Monoclinic Te5Se from first principles

The starting structure is that of Te (P3_121), with 1/6 of the Te replaced by Se in one ordered arrangement.

How was it computed?
The geometry is from PBE (VASP, 370 eV cutoff) under symmetry constraints. Single-point runs followed with the hybrid HSE06@PBE (GPAW) and rSCAN (GPAW). Values from PBE+D3 (GPAW) follow a separate relaxation.

Computing times, on virtual CPUs of a shared server
Method | k-points | One run
PBE (VASP) | 4×5×3 | not given
PBE+D3 (GPAW) | 4×5×3 | 58 s on 2 CPUs
rSCAN (GPAW) | 4×5×3 | 1.7 min on 2 CPUs
HSE06@PBE (GPAW) | 2×3×2 | 28 s on 2 CPUs
One run is the wall time to compute the 6-atom cell from scratch, at fixed geometry with those k-points, plus any analysis of its bands, orbitals and charges, which differs between methods.

Spin-orbit coupling is left out of the properties listed below, though the crystal holds Te.

Where are the atoms?
data_Te5Se
_symmetry_space_group_name_H-M 'P2'
_symmetry_Int_Tables_number 3
_cell_length_a 5.814
_cell_length_b 4.534
_cell_length_c 7.728
_cell_angle_alpha 90
_cell_angle_beta 90.94
_cell_angle_gamma 90
loop_
_atom_site_label
_atom_site_fract_x
_atom_site_fract_y
_atom_site_fract_z
Se1 0.5 0.2267 0.5
Te1 0.1757 0.8669 0.3705
Te2 0.839 0.3792 0.1379
Te3 0.5 0.7812 0

What does the calculation predict?
Property | Method and value
Band gap (eV) | PBE gives 0.26, HSE06@PBE gives 0.70, rSCAN gives 0.41, PBE+D3 gives 0.14
Formation energy (eV/atom) | PBE gives 0.000, PBE+D3 gives −0.001
Volume per atom (Å³) | PBE gives 33.95, PBE+D3 gives 32.03
Bulk modulus (GPa) | PBE gives 19
Shear modulus (GPa) | PBE gives 13
Debye temperature from elasticity (K) | PBE gives 150

The PBE gap is so narrow that the bands may be crossed or inverted. The machine-learned potential PET-MAD-S 1.6 has no result, as it relaxes the parent to another structure.

What is known of its stability?
At 0 K, PBE finds no imaginary vibration at the zone centre.